Relaxed structures: HfZrO4

In HfZrO4, one Zr atom in 4 was replaced by Cu, Y or La. All runs used one cell of 24 atoms, in which the atoms and the lattice relaxed.

Cu substituting for Zr in HfZrO4 (Pc), 1 in 4, spin-polarized, relaxed in PBEsol (VASP):
24
Lattice="4.227 -0.0755 5.2139 -5.137 5.1763 -0.0485 -5.0469 -5.0867 0.0265" pbc="T T T"
O -7.399 1.308 0.137
O -2.136 1.17 0.282
O -5.578 -0.849 0.701
O -0.432 -0.96 0.771
Zr -3.873 0.3 1.037
Zr -8.954 0.237 1.109
Hf -1.69 2.772 1.453
Hf -1.678 -2.352 1.557
O -4.989 -3.371 1.846
O -5.15 1.668 1.839
O -3.193 -1.171 2.464
O -3.165 3.909 2.453
O -2.771 1.304 2.739
O -2.798 -3.793 2.845
O -0.915 3.448 3.321
O -0.855 -1.645 3.355
Cu -4.375 -2.624 3.468
Zr -4.349 2.342 3.687
Hf -2.094 -0.217 4.081
Hf 2.967 -0.247 4.18
O -0.345 0.898 4.375
O -5.529 0.923 4.484
O -3.641 -1.467 5.004
O 1.461 -1.413 5.113

Y substituting for Zr in HfZrO4 (Pc), 1 in 4, relaxed in PBEsol (VASP):
24
Lattice="4.2914 0.0115 5.2122 -5.183 5.1761 0.0118 -5.2101 -5.2024 0.0106" pbc="T T T"
O -7.546 1.331 0.116
O -2.33 1.289 0.166
O -5.631 -0.973 0.819
O -0.464 -0.942 0.767
Zr -9.138 0.196 1.113
Zr -3.927 0.207 1.102
Hf -1.714 -2.385 1.528
Hf -1.737 2.812 1.539
O -5.241 -3.529 1.739
O -5.167 1.692 1.811
O -3.199 -1.217 2.495
O -3.361 3.917 2.53
O -2.748 -3.97 2.668
O -2.804 1.284 2.751
O -0.947 -1.716 3.414
O -1.032 3.554 3.353
Y -4.405 -2.77 3.712
Zr -4.383 2.375 3.722
Hf 2.993 -0.184 4.129
Hf -2.154 -0.216 4.163
O -0.46 0.813 4.449
O -5.627 0.855 4.403
O 1.471 -1.33 5.12
O -3.668 -1.271 5.206
